Magnetic moments of Rb4Co3ZnF12 (Cmmm)

The starting structure is that of K4MgCu3F12 (Cmmm), with Cu replaced by Co, Mg replaced by Zn, and K replaced by Rb.

VASP relaxed the atoms and the lattice in PBE+U, with PBE PAW potentials (F, Co, Zn, Rb_sv), a 520 eV cutoff, Gaussian smearing of 0.05 eV, U = 3.32 eV on Co d and 3×3×6 k-points along the computed cell's own vectors. r2SCAN was run once at that geometry, with no U, from the same starting spins. The spins are collinear and spin–orbit coupling is left out, so no moment has an orbital part. An atom's moment is the part within a sphere round it, so the atoms' moments needn't add up to the cell's. In a test, such moments on V to Ni lay typically 0.2 to 0.4 μB from measured ordered moments. In a test, a search of spin orders like the one below ended with antiparallel spins for three in four known antiferromagnets, and with parallel ones for seven in eight ferromagnets.

Computing times, on virtual CPUs of a shared server
Method | k-points | Work | Runs | Total CPU time
PBE+U (VASP) | 3×3×6 | 1 cell of 20 atoms, relaxed | 7 | 5.8 h
r2SCAN (VASP) | 3×3×6 | 1 cell of 20 atoms, fixed geometry | 1 | 7.2 h
A total includes any relaxation, mostly from another method's geometry, and further runs for band edges, spin states, other properties or references, whose cells and meshes can differ.

The PBE+U formation energy is against the pure elements, each relaxed by the same method but with no U on Co. It includes the fitted corrections of Wang et al. (2021) that the Materials Project uses: −0.462 eV for each F and −1.638 eV for each Co. In a test on known compounds, such values lay typically 0.05 eV per atom from measured enthalpies, and over 0.18 in one case of ten. It doesn't show whether the crystal is stable against other compounds.

Property | Method and value
Net spin moment of the 20-atom cell | PBE+U gives 3.00 μB, r2SCAN gives 3.00 μB
Formation energy | PBE+U gives −2.663 eV/atom
Volume | PBE+U gives 14.62 Å³ per atom

In PBE+U the state given has antiparallel spins that don't cancel, and a gap at the computed k-points. Its spins started with sizes of 4 μB on Co. The crystal was first relaxed from a start with parallel spins, and two other patterns of signs were then tried at that geometry. The lower lay 237 meV per atom of Co below the first state, so it was relaxed in its turn and is the one given. The first had parallel spins, with a net moment of 9.00 μB for this cell. An order that wasn't tried may lie lower. The relaxation kept the symmetry of the atoms and their starting spins. Any distortions of under 0.02 Å were then averaged out.

The crystal is orthorhombic (Cmmm). Its 20-atom cell in JSON:
{"lattice_angstrom": [[4.1372, -8.2627, 0.0], [4.1372, 8.2627, 0.0], [0.0, 0.0, 4.2769]], "species": ["F", "F", "F", "F", "F", "F", "F", "F", "F", "F", "F", "F", "Co", "Co", "Co", "Zn", "Rb", "Rb", "Rb", "Rb"], "fractional": [[0.2517, 0.2517, 0.0], [0.0, 0.5, 0.0], [0.7483, 0.7483, 0.0], [0.5, 0.0, 0.0], [0.6252, 0.3748, 0.0], [0.3748, 0.6252, 0.0], [0.1258, 0.8742, 0.0], [0.8742, 0.1258, 0.0], [0.5, 0.5, 0.5], [0.2501, 0.7499, 0.5], [0.0, 0.0, 0.5], [0.7499, 0.2501, 0.5], [0.7498, 0.2502, 0.0], [0.5, 0.5, 0.0], [0.2502, 0.7498, 0.0], [0.0, 0.0, 0.0], [0.8745, 0.6234, 0.5], [0.6234, 0.8745, 0.5], [0.3766, 0.1255, 0.5], [0.1255, 0.3766, 0.5]]}

Spin moments in μB, in the same order of atoms:
PBE+U: −0.03 0.06 −0.03 0.06 0.00 0.00 0.03 0.03 −0.03 0.04 0.00 0.04 2.80 −2.78 2.80 0.00 0.00 0.00 0.00 0.00
r2SCAN: −0.04 0.07 −0.04 0.07 0.00 0.00 0.04 0.04 −0.04 0.04 0.00 0.04 2.76 −2.74 2.76 0.00 0.00 0.00 0.00 0.00